Computed properties of CdLa2MnO6 (R-3)

This crystal was derived from MgLa2MnO6 (R-3) by replacing Mg by Cd.

PBEsol: plane-wave DFT (VASP), gave the structure
HSE06: hybrid DFT (our DFT code), at the PBEsol geometry
MACE-MPA-0+D3(BJ): machine-learned potential, relaxed for itself

Computing times, on virtual CPUs of a shared AMD EPYC server
Method | k-points | One run
PBEsol (VASP) | 6×6×6 | not given
r2SCAN+rVV10 (our DFT code) | 6×6×6 | 51 s on 1 CPU
HLE17 (VASP) | 6×6×6 | not given
HSE06 (our DFT code) | 3×3×3 | 63 s on 1 CPU
B3LYP (our DFT code) | 3×3×3 | 66 s on 1 CPU
MACE-MPA-0+D3(BJ) | n/a | under 1 s on 1 CPU
PBEsol+DMFT (w2dynamics) | 8×8×8 | not given
One run is the wall time to compute the 10-atom cell from scratch, at fixed geometry with those k-points, plus any analysis of its bands, orbitals and charges, which differs between methods. DMFT's k-points and times are for primitive cells, which can have fewer atoms, and one run covers its bands and all the iterations of its loop.

The formation energy's elemental references include antiferromagnetic fcc Mn. Bulk CdLa2MnO6 was computed with parallel spins. At its relaxed geometry under PBEsol, one antiparallel start ends within 15 meV per magnetic atom, so the true order is left open.

Property | PBEsol | HSE06 | MACE-MPA-0+D3(BJ)
Band gap (eV) | 1.83 | 3.53 | n/a
Formation energy (eV/atom) | −2.570 | n/a | n/a
Spin moment per atom (μB) | 0.30 | 0.30 | n/a
Volume per atom (Å³) | 12.74 | n/a | 13.05

In PBEsol the valence edge is mainly Mn d and O p; the conduction edge is mainly Mn d and O p. Dynamical mean-field theory (PBEsol+DMFT in w2dynamics; U = 6.8 eV and J = 0.76 eV on Mn d; a static U of 8 eV on O p; no 4f states) describes the paramagnet at 600 K. Such results depend on U and J, and a gap is typically 0.6 eV off. The paramagnet is an insulator, whose states are 58% Mn d just below the gap and 78% just above. It has a gap of about 2.8 eV and unscreened d moments of up to 3.0 μB.

At 0 K, PBEsol finds no imaginary vibration at the zone centre.

The crystal is trigonal, R-3 (No. 148, hexagonal axes), with a = 5.767 Å, c = 13.264 Å. Its sites are O 18f (0.0414, 0.4279, 0.2489); Cd 3a (0, 0, 0); Mn 3b (0, 0, 1/2); La 6c (0, 0, 0.2580).